Relaxed structures: NaSnSb

In NaSnSb, every Sb atom was replaced by As or Bi. Each began in the structure of NaSnSb, and the atoms and the lattice relaxed within its symmetry.

NaSnAs (P63mc), relaxed in r2SCAN (VASP) (doubtful: two programs disagree under PBEsol):
{"group": "P6_3mc", "cell": {"a": 4.031, "c": 11.635}, "sites": [["As", "2b", "1/3", "2/3", 0.3089], ["Na", "2b", "1/3", "2/3", 0.9766], ["Sn", "2a", 0, 0, 0.1911]]}

NaSnBi (P63mc), relaxed in PBEsol (GPAW) (doubtful: two programs disagree under PBEsol):
{"group": "P6_3mc", "cell": {"a": 4.413, "c": 11.565}, "sites": [["Bi", "2b", "1/3", "2/3", 0.3072], ["Na", "2b", "1/3", "2/3", 0.9935], ["Sn", "2a", 0, 0, 0.1759]]}

NaSnBi (P63mc), held on the lattice of NaSnSb, relaxed in r2SCAN (VASP):
{"group": "P6_3mc", "cell": {"a": 4.318, "c": 11.816}, "sites": [["Bi", "2b", "1/3", "2/3", 0.307], ["Na", "2b", "1/3", "2/3", 0.9944], ["Sn", "2a", 0, 0, 0.1753]]}

NaSnBi (P63mc), held on the lattice of NaSnSb, relaxed in PBEsol (GPAW):
{"group": "P6_3mc", "cell": {"a": 4.289, "c": 11.61}, "sites": [["Bi", "2b", "1/3", "2/3", 0.3083], ["Na", "2b", "1/3", "2/3", 0.9939], ["Sn", "2a", 0, 0, 0.1744]]}
